Relaxed structures: SiGe3C

Superlattices of SiGe3C and PbGe3C were built with (001) interfaces. Each has n planes of Si and then n of Pb, and n was varied. Indices refer to the conventional cell of the ordered crystal (Imm2). Each stands free: its atoms and lattice relaxed, so the two kinds of layer share one in-plane lattice. The two pure crystals are given unstrained, in the same structure.

PbSiGe6C2 (Imm2), 1 + 1 superlattice, unstable to distortion according to a learned potential, relaxed in PBEsol (VASP):
{"group": "Imm2", "cell": {"a": 3.165, "b": 21.597, "c": 5.172}, "sites": [["C", "4d", 0, 0.2175, 0.0334], ["Ge", "4d", 0, 0.1305, 0.1781], ["Ge", "4d", 0, 0.2811, 0.3076], ["Ge", "4d", 0, 0.3827, 0.0716], ["Pb", "2a", 0, 0, 0.0304], ["Si", "2b", 0, 0.5, 0.0384]]}

PbSiGe6C2 (Pmm2), 2 + 2 superlattice, unstable to distortion according to a learned potential, relaxed in PBEsol (VASP):
{"group": "Pmm2", "cell": {"a": 3.36, "b": 20.914, "c": 5.192}, "sites": [["C", "2g", 0, 0.2371, 0.0231], ["C", "2h", 0.5, 0.3074, 0.5223], ["Ge", "2g", 0, 0.1455, 0.1617], ["Ge", "2g", 0, 0.3019, 0.3024], ["Ge", "2g", 0, 0.3972, 0.0282], ["Ge", "2h", 0.5, 0.138, 0.5515], ["Ge", "2h", 0.5, 0.2397, 0.8012], ["Ge", "2h", 0.5, 0.3934, 0.6946], ["Pb", "1a", 0, 0, 0.0569], ["Pb", "1c", 0.5, 0, 0.5609], ["Si", "1b", 0, 0.5, 0.2075], ["Si", "1d", 0.5, 0.5, 0.5048]]}

PbGe3C (Imm2), unstable to distortion according to a learned potential, relaxed in r2SCAN (VASP):
{"group": "Imm2", "cell": {"a": 3.247, "b": 22.423, "c": 5.396}, "sites": [["C", "4d", 0, 0.2192, 0.9736], ["Ge", "4d", 0, 0.135, 0.8224], ["Ge", "4d", 0, 0.2784, 0.6924], ["Ge", "4d", 0, 0.371, 0.9501], ["Pb", "2a", 0, 0, 0.9374], ["Pb", "2b", 0, 0.5, 0.9356]]}

PbGe3C (Imm2), unstable to distortion according to a learned potential, relaxed in PBEsol (VASP):
{"group": "Imm2", "cell": {"a": 3.221, "b": 22.228, "c": 5.381}, "sites": [["C", "4d", 0, 0.2193, 0.9666], ["Ge", "4d", 0, 0.134, 0.82], ["Ge", "4d", 0, 0.2776, 0.6838], ["Ge", "4d", 0, 0.3716, 0.9402], ["Pb", "2a", 0, 0, 0.9647], ["Pb", "2b", 0, 0.5, 0.9641]]}
